Relaxed structures: Pt8PdCu2

One point defect at a time was put into Pt8PdCu2: Cu vacancy; Pd-on-Cu antisite; B interstitial. The perfect cell has 33 atoms. Its lattice was held, and the atoms relaxed.

Pt8PdCu2 (P-1), relaxed in r2SCAN:
{"group": "P-1", "cell": {"a": 3.881, "b": 6.14, "c": 7.255, "alpha": 75.52, "beta": 74.49, "gamma": 90.0}, "sites": [["Cu", "2i", 0.2723, 0.3658, 0.4557], ["Pd", "1a", 0, 0, 0], ["Pt", "2i", 0.096, 0.454, 0.8077], ["Pt", "2i", 0.1832, 0.9111, 0.6333], ["Pt", "2i", 0.3593, 0.8058, 0.2813], ["Pt", "2i", 0.4513, 0.2751, 0.0976]]}

Pt8PdCu2 (P-1), relaxed in PBEsol:
{"group": "P-1", "cell": {"a": 3.863, "b": 6.101, "c": 7.211, "alpha": 104.6, "beta": 105.54, "gamma": 90.0}, "sites": [["Cu", "2i", 0.2722, 0.3657, 0.5442], ["Pd", "1a", 0, 0, 0], ["Pt", "2i", 0.0958, 0.4545, 0.1917], ["Pt", "2i", 0.1832, 0.911, 0.3665], ["Pt", "2i", 0.3596, 0.8069, 0.7193], ["Pt", "2i", 0.4518, 0.2747, 0.9033]]}

A neutral Cu vacancy in Pt8PdCu2 (P-1), 33-atom cell, relaxed in r2SCAN:
32
Lattice="-1.5847 -3.8808 5.9315 -5.4056 -1.9404 -5.9212 6.9904 -5.8211 -0.0102" pbc="T T T"
Pt -3.736 -3.859 -4.767
Pt 0.469 -5.82 -4.299
Cu -2.18 -5.808 -3.757
Pt 2.242 -7.762 -3.254
Pt -0.631 -7.759 -2.689
Pt -0.638 -3.859 -2.696
Cu 3.777 -5.845 -2.194
Cu -3.215 -3.862 -2.175
Pt 1.122 -9.698 -1.631
Pt 1.122 -5.828 -1.638
Pt -1.653 -1.943 -1.166
Pt -1.669 -5.812 -1.143
Pt 2.717 -7.769 -0.547
Pt -4.29 -5.819 -0.495
Pt 2.709 -3.876 -0.533
Pd -0.011 -7.754 0.002
Pd -0.006 -3.886 -0.001
Pd 0.002 -0.003 -0.001
Pt 4.287 -5.827 0.518
Pt -2.721 -7.735 0.562
Pt -2.717 -3.899 0.553
Pt 1.662 -5.823 1.144
Pt 1.669 -9.722 1.151
Pt -1.147 -5.818 1.643
Pt -1.112 -1.942 1.64
Cu 3.225 -7.774 2.162
Pt 0.627 -7.767 2.686
Pt 0.628 -3.878 2.688
Pt -2.222 -3.904 3.233
Cu 2.179 -5.818 3.764
Pt -0.472 -5.821 4.296
Pt 3.749 -7.768 4.773

A neutral Cu vacancy in Pt8PdCu2 (P-1), 33-atom cell, relaxed in PBEsol:
32
Lattice="-1.5811 -3.8631 5.8927 -5.3659 -1.9316 -5.8752 6.947 -5.7947 -0.0174" pbc="T T T"
Pt -3.708 -3.842 -4.736
Pt 0.478 -5.795 -4.273
Cu -2.163 -5.784 -3.729
Pt 2.227 -7.727 -3.23
Pt -0.617 -7.724 -2.674
Pt -0.625 -3.842 -2.681
Cu 3.755 -5.815 -2.18
Cu -3.194 -3.849 -2.155
Pt 1.109 -9.655 -1.618
Pt 1.109 -5.801 -1.625
Pt -1.643 -1.934 -1.153
Pt -1.653 -5.786 -1.127
Pt 2.697 -7.733 -0.545
Pt -4.263 -5.793 -0.486
Pt 2.69 -3.858 -0.532
Pd -0.009 -7.72 0.002
Pd -0.006 -3.866 -0.002
Pd 0.002 -0.003 -0.001
Pt 4.261 -5.8 0.51
Pt -2.701 -7.703 0.558
Pt -2.698 -3.879 0.55
Pt 1.656 -9.677 1.136
Pt 1.646 -5.796 1.128
Pt -1.134 -5.791 1.63
Pt -1.1 -1.933 1.625
Cu 3.202 -7.737 2.144
Pt 0.613 -7.731 2.67
Pt 0.615 -3.86 2.673
Pt -2.207 -3.885 3.209
Cu 2.162 -5.791 3.736
Pt -0.481 -5.793 4.27
Pt 3.723 -7.732 4.743

A neutral Pd-on-Cu antisite in Pt8PdCu2 (P-1), 33-atom cell, relaxed in r2SCAN:
33
Lattice="-1.5847 -3.8808 5.9315 -5.4056 -1.9404 -5.9212 6.9904 -5.8211 -0.0102" pbc="T T T"
Pt -3.769 -3.899 -4.781
Pt 0.457 -5.814 -4.304
Cu -2.184 -5.814 -3.752
Pt 2.154 -7.757 -3.241
Pt -0.629 -7.757 -2.698
Pt -0.606 -3.905 -2.672
Cu 3.759 -5.81 -2.166
Cu -3.231 -3.889 -2.158
Pt 1.113 -9.708 -1.644
Pt 1.114 -5.812 -1.628
Pt -1.651 -5.829 -1.14
Pt -1.643 -1.939 -1.105
Pt 2.704 -7.753 -0.543
Pt -4.276 -5.825 -0.538
Pt 2.701 -3.887 -0.53
Pd 0.006 -11.632 0.002
Pd 0.017 -7.771 -0.009
Pd 0.014 -3.881 0.017
Pt -2.692 -7.784 0.503
Pt 4.279 -5.809 0.523
Pt -2.695 -3.867 0.512
Pt 1.64 -9.681 1.133
Pt 1.655 -5.823 1.157
Pt -1.092 -5.83 1.625
Pt -1.128 -1.936 1.621
Cu 3.224 -7.766 2.156
Pd -3.768 -5.821 2.189
Pt 0.628 -7.764 2.695
Pt 0.63 -3.886 2.707
Pt -2.19 -3.859 3.255
Cu 2.183 -5.827 3.751
Pt -0.466 -5.827 4.297
Pt 3.741 -7.755 4.765

A neutral Pd-on-Cu antisite in Pt8PdCu2 (P-1), 33-atom cell, relaxed in PBEsol:
33
Lattice="-1.5811 -3.8631 5.8927 -5.3659 -1.9316 -5.8752 6.947 -5.7947 -0.0174" pbc="T T T"
Pt -3.741 -3.88 -4.751
Pt 0.468 -5.788 -4.276
Cu -2.166 -5.789 -3.726
Pt 2.144 -7.722 -3.217
Pt -0.616 -7.723 -2.68
Pt -0.597 -3.885 -2.659
Cu 3.738 -5.784 -2.154
Cu -3.209 -3.871 -2.14
Pt 1.101 -9.663 -1.629
Pt 1.102 -5.787 -1.617
Pt -1.638 -5.802 -1.127
Pt -1.631 -1.931 -1.093
Pt 2.688 -7.718 -0.54
Pt -4.252 -5.797 -0.531
Pt 2.685 -3.869 -0.53
Pd 0.005 -11.581 0.002
Pd 0.015 -7.734 -0.007
Pd 0.012 -3.863 0.014
Pt -2.677 -7.745 0.507
Pt 4.255 -5.785 0.516
Pt -2.679 -3.852 0.514
Pt 1.628 -9.639 1.119
Pt 1.644 -5.796 1.14
Pt -1.082 -5.802 1.613
Pt -1.115 -1.929 1.612
Cu 3.202 -7.73 2.14
Pd -3.748 -5.794 2.175
Pt 0.616 -7.727 2.678
Pt 0.617 -3.868 2.686
Pt -2.177 -3.845 3.232
Cu 2.166 -5.8 3.723
Pt -0.473 -5.8 4.271
Pt 3.716 -7.721 4.737

A neutral B interstitial in Pt8PdCu2 (P-1), 33-atom cell, relaxed in r2SCAN:
34
Lattice="-1.5847 -3.8808 5.9315 -5.4056 -1.9404 -5.9212 6.9904 -5.8211 -0.0102" pbc="T T T"
Pt -3.732 -3.867 -4.769
Pt 0.466 -5.817 -4.304
Cu -2.145 -5.828 -3.798
Pt 2.223 -7.748 -3.23
Pt -0.631 -7.751 -2.693
Pt -0.651 -3.9 -2.702
Cu 3.731 -5.812 -2.164
Cu -3.221 -3.853 -2.166
Pt 1.13 -9.686 -1.617
Pt 1.105 -5.833 -1.644
Pt -1.694 -5.841 -1.181
Pt -1.672 -1.946 -1.15
Pt 2.697 -7.743 -0.533
Pt -4.305 -5.835 -0.494
Pt 2.702 -3.887 -0.543
Pd 0.038 -3.894 -0.065
Pd 0.008 -11.622 0.003
Pd 0.003 -7.768 -0.014
Pt -2.719 -7.775 0.508
Pt 4.281 -5.802 0.501
Pt -2.758 -3.883 0.485
Pt 1.677 -5.842 1.149
Pt 1.649 -9.694 1.159
Pt -1.105 -5.927 1.625
Pt -1.097 -1.837 1.631
B -1.036 -3.883 1.695
Cu 3.219 -7.748 2.167
Cu -3.771 -5.827 2.181
Pt 0.622 -7.775 2.697
Pt 0.748 -3.883 2.755
Pt -2.283 -3.87 3.317
Cu 2.181 -5.859 3.755
Pt -0.468 -5.826 4.304
Pt 3.744 -7.734 4.782

A neutral B interstitial in Pt8PdCu2 (P-1), 33-atom cell, relaxed in PBEsol:
34
Lattice="-1.5811 -3.8631 5.8927 -5.3659 -1.9316 -5.8752 6.947 -5.7947 -0.0174" pbc="T T T"
Pt -3.709 -3.851 -4.74
Pt 0.476 -5.791 -4.277
Cu -2.124 -5.801 -3.77
Pt 2.208 -7.712 -3.208
Pt -0.62 -7.716 -2.677
Pt -0.638 -3.881 -2.686
Cu 3.708 -5.786 -2.152
Cu -3.197 -3.834 -2.148
Pt 1.117 -9.646 -1.609
Pt 1.091 -5.807 -1.63
Pt -1.679 -5.813 -1.163
Pt -1.657 -1.937 -1.132
Pt 2.679 -7.709 -0.535
Pt -4.277 -5.807 -0.484
Pt 2.685 -3.869 -0.544
Pd 0.041 -3.874 -0.067
Pd 0.008 -11.569 0.002
Pd 0.002 -7.736 -0.015
Pt -2.704 -7.74 0.51
Pt 4.252 -5.776 0.495
Pt -2.743 -3.865 0.487
Pt 1.634 -9.65 1.143
Pt 1.66 -5.815 1.131
Pt -1.096 -5.903 1.611
Pt -1.089 -1.826 1.618
B -1.024 -3.865 1.686
Cu 3.195 -7.713 2.148
Cu -3.75 -5.801 2.171
Pt 0.611 -7.74 2.681
Pt 0.748 -3.865 2.742
Pt -2.273 -3.853 3.295
Cu 2.165 -5.833 3.729
Pt -0.477 -5.795 4.273
Pt 3.717 -7.7 4.753
